Relaxed structures: TiIrO4

In TiIrO4, one O atom in 16 (next to 1 Ir and 2 Ti) was replaced by N, F or Cl. All runs used one cell of 24 atoms, in which the atoms and the lattice relaxed.

N substituting for O (next to 1 Ir and 2 Ti) in TiIrO4 (Cmmm), 1 in 16, relaxed in PBE (Quantum ESPRESSO):
{"group": "Imm2", "cell": {"a": 6.527, "b": 12.319, "c": 6.481}, "sites": [["Ir", "2a", 0, 0, 0.9995], ["Ir", "2b", 0, 0.5, 0.0146], ["Ir", "4d", 0, 0.2494, 0.9979], ["N", "2b", 0, 0.5, 0.3005], ["O", "2a", 0, 0, 0.3067], ["O", "2a", 0, 0, 0.6925], ["O", "2b", 0, 0.5, 0.6925], ["O", "4d", 0, 0.2461, 0.6937], ["O", "4d", 0, 0.2485, 0.3062], ["O", "8e", 0.1923, 0.3749, 0.9992], ["O", "8e", 0.1937, 0.1246, 0.9997], ["Ti", "4d", 0, 0.1264, 0.4967], ["Ti", "4d", 0, 0.3781, 0.5047]]}

F substituting for O (next to 1 Ir and 2 Ti) in TiIrO4 (Cmmm), 1 in 16, relaxed in PBE (Quantum ESPRESSO):
{"group": "Imm2", "cell": {"a": 6.463, "b": 12.446, "c": 6.504}, "sites": [["F", "2b", 0, 0.5, 0.7], ["Ir", "2a", 0, 0, 0.0024], ["Ir", "2b", 0, 0.5, 0.0185], ["Ir", "4d", 0, 0.2495, 0.9953], ["O", "2a", 0, 0, 0.3091], ["O", "2a", 0, 0, 0.6947], ["O", "2b", 0, 0.5, 0.3204], ["O", "4d", 0, 0.246, 0.3027], ["O", "4d", 0, 0.2536, 0.6897], ["O", "8e", 0.1947, 0.3747, 0.0073], ["O", "8e", 0.1951, 0.1243, 0.9947], ["Ti", "4d", 0, 0.1208, 0.5073], ["Ti", "4d", 0, 0.3627, 0.4785]]}

Cl substituting for O (next to 1 Ir and 2 Ti) in TiIrO4 (Cmmm), 1 in 16, relaxed in PBE (Quantum ESPRESSO):
{"group": "Imm2", "cell": {"a": 6.445, "b": 12.56, "c": 6.627}, "sites": [["Cl", "2b", 0, 0.5, 0.7127], ["Ir", "2a", 0, 0, 0.9935], ["Ir", "2b", 0, 0.5, 0.0449], ["Ir", "4d", 0, 0.2492, 0.9918], ["O", "2a", 0, 0, 0.3037], ["O", "2a", 0, 0, 0.6898], ["O", "2b", 0, 0.5, 0.3412], ["O", "4d", 0, 0.2365, 0.2954], ["O", "4d", 0, 0.2561, 0.6856], ["O", "8e", 0.1929, 0.1253, 0.9808], ["O", "8e", 0.1952, 0.3738, 0.0259], ["Ti", "4d", 0, 0.119, 0.5049], ["Ti", "4d", 0, 0.3551, 0.4662]]}
